Relaxed structures: BeSiN2

A uniaxial stress strained BeSiN2 along [010]. Positive strain is tensile. The atoms and the rest of the lattice relaxed, so that the only stress is the imposed one.

BeSiN2 (Pna21), relaxed in PBEsol (VASP):
{"group": "Pna2_1", "cell": {"a": 4.976, "b": 5.744, "c": 4.676}, "sites": [["Be", "4a", 0.083, 0.6252, 0.9999], ["N", "4a", 0.0799, 0.1231, 0.3748], ["N", "4a", 0.0837, 0.6271, 0.3781], ["Si", "4a", 0.0856, 0.1251, 0.9992]]}

BeSiN2 (Pna21), -0.8% uniaxial strain along [010], relaxed in PBEsol (VASP):
{"group": "Pna2_1", "cell": {"a": 4.985, "b": 5.698, "c": 4.68}, "sites": [["Be", "4a", 0.0829, 0.6251, 0.9999], ["N", "4a", 0.0808, 0.1235, 0.3747], ["N", "4a", 0.0844, 0.6266, 0.3778], ["Si", "4a", 0.0858, 0.1251, 0.9996]]}

BeSiN2 (Pna21), -0.8% uniaxial strain along [010], relaxed in r2SCAN (VASP):
{"group": "Pna2_1", "cell": {"a": 4.982, "b": 5.7, "c": 4.68}, "sites": [["Be", "4a", 0.0827, 0.6252, 0.9996], ["N", "4a", 0.0796, 0.1223, 0.3734], ["N", "4a", 0.0856, 0.6279, 0.3793], ["Si", "4a", 0.0852, 0.1251, 0.9997]]}

BeSiN2 (Pna21), -1.6% uniaxial strain along [010], relaxed in PBEsol (VASP):
{"group": "Pna2_1", "cell": {"a": 4.994, "b": 5.652, "c": 4.684}, "sites": [["Be", "4a", 0.0829, 0.6251, 0], ["N", "4a", 0.0817, 0.1239, 0.3745], ["N", "4a", 0.0851, 0.6262, 0.3775], ["Si", "4a", 0.0861, 0.1251, 0.9999]]}

BeSiN2 (Pna21), -1.6% uniaxial strain along [010], relaxed in r2SCAN (VASP):
{"group": "Pna2_1", "cell": {"a": 4.991, "b": 5.654, "c": 4.684}, "sites": [["Be", "4a", 0.0825, 0.6252, 0.9996], ["N", "4a", 0.0805, 0.1228, 0.3733], ["N", "4a", 0.0862, 0.6274, 0.3791], ["Si", "4a", 0.0855, 0.1251, 0]]}

BeSiN2 (Pna21), -2.4% uniaxial strain along [010], relaxed in PBEsol (VASP):
{"group": "Pna2_1", "cell": {"a": 5.003, "b": 5.606, "c": 4.689}, "sites": [["Be", "4a", 0.0829, 0.6251, 0.0001], ["N", "4a", 0.0826, 0.1242, 0.3744], ["N", "4a", 0.0858, 0.6258, 0.3773], ["Si", "4a", 0.0864, 0.1251, 0.0002]]}

BeSiN2 (Pna21), -2.4% uniaxial strain along [010], relaxed in r2SCAN (VASP):
{"group": "Pna2_1", "cell": {"a": 4.999, "b": 5.608, "c": 4.688}, "sites": [["Be", "4a", 0.0824, 0.6251, 0.9996], ["N", "4a", 0.0813, 0.1232, 0.3731], ["N", "4a", 0.0869, 0.627, 0.3789], ["Si", "4a", 0.0857, 0.1251, 0.0004]]}

BeSiN2 (Pna21), -2.4% uniaxial strain along [010], other dimensions held, relaxed in PBEsol (VASP):
{"group": "Pna2_1", "cell": {"a": 4.976, "b": 5.606, "c": 4.676}, "sites": [["Be", "4a", 0.0829, 0.6251, 0.0002], ["N", "4a", 0.0826, 0.1244, 0.3746], ["N", "4a", 0.0849, 0.6257, 0.3769], ["Si", "4a", 0.0865, 0.125, 0.0002]]}

BeSiN2 (Pna21), -2.4% uniaxial strain along [010], other dimensions held, relaxed in r2SCAN (VASP):
{"group": "Pna2_1", "cell": {"a": 4.974, "b": 5.608, "c": 4.677}, "sites": [["Be", "4a", 0.0825, 0.6252, 0.9997], ["N", "4a", 0.0813, 0.1233, 0.3734], ["N", "4a", 0.0861, 0.6268, 0.3786], ["Si", "4a", 0.0858, 0.125, 0.0004]]}
